Relaxed structures: NaBiS2

In NaBiS2, a fraction x of the S atoms was replaced by Se. Every composition used one cell of 8 atoms with 4 of these sites, and the atoms and the lattice relaxed.

Na2Bi2SeS3 (Imm2), unstable to distortion according to a learned potential, relaxed in LDA (VASP):
{"group": "Imm2", "cell": {"a": 5.605, "b": 5.671, "c": 11.546}, "sites": [["Bi", "2a", 0, 0, 0.4984], ["Bi", "2b", 0, 0.5, 0.2452], ["Na", "2a", 0, 0, 0.9999], ["Na", "2b", 0, 0.5, 0.7564], ["S", "2a", 0, 0, 0.2572], ["S", "2a", 0, 0, 0.7407], ["S", "2b", 0, 0.5, 0.0062], ["Se", "2b", 0, 0.5, 0.496]]}

NaBiSeS (I41md), unstable to distortion according to a learned potential, relaxed in LDA (VASP):
{"group": "I4_1md", "cell": {"a": 5.699, "c": 11.647}, "sites": [["Bi", "4a", 0, 0, 0.2567], ["Na", "4a", 0, 0, 0.7431], ["S", "4a", 0, 0, 0.4937], ["Se", "4a", 0, 0, 0.0064]]}

NaBiSe2 (I41/amd), unstable to distortion according to a learned potential, relaxed in LDA (VASP):
{"group": "I4_1/amd", "origin": 2, "cell": {"a": 5.807, "c": 11.893}, "sites": [["Bi", "4b", 0, 0.25, 0.375], ["Na", "4a", 0, 0.25, 0.875], ["Se", "8e", 0, 0.25, 0.1315]]}
